Relaxed structures: TaNO

In TaNO, every N atom was replaced by P or As. Each began in the structure of TaNO, and the atoms and the lattice relaxed within its symmetry.

TaNO (P21/c), relaxed in AM05 (SIESTA):
{"group": "P2_1/c", "cell": {"a": 4.954, "b": 5.022, "c": 5.176, "beta": 99.71}, "sites": [["N", "4e", 0.4412, 0.7442, 0.9804], ["O", "4e", 0.0628, 0.1736, 0.8471], ["Ta", "4e", 0.2941, 0.0464, 0.2164]]}

TaPO (P21/c), relaxed in AM05 (SIESTA):
{"group": "P2_1/c", "cell": {"a": 5.96, "b": 5.622, "c": 5.051, "beta": 98.9}, "sites": [["O", "4e", 0.0409, 0.1416, 0.8125], ["P", "4e", 0.4275, 0.7385, 0.989], ["Ta", "4e", 0.2267, 0.0933, 0.1962]]}

TaAsO (P21/c), relaxed in AM05 (SIESTA):
{"group": "P2_1/c", "cell": {"a": 6.048, "b": 5.652, "c": 5.422, "beta": 99.9}, "sites": [["As", "4e", 0.4191, 0.7413, 0.9862], ["O", "4e", 0.0297, 0.1534, 0.834], ["Ta", "4e", 0.2163, 0.1086, 0.1976]]}
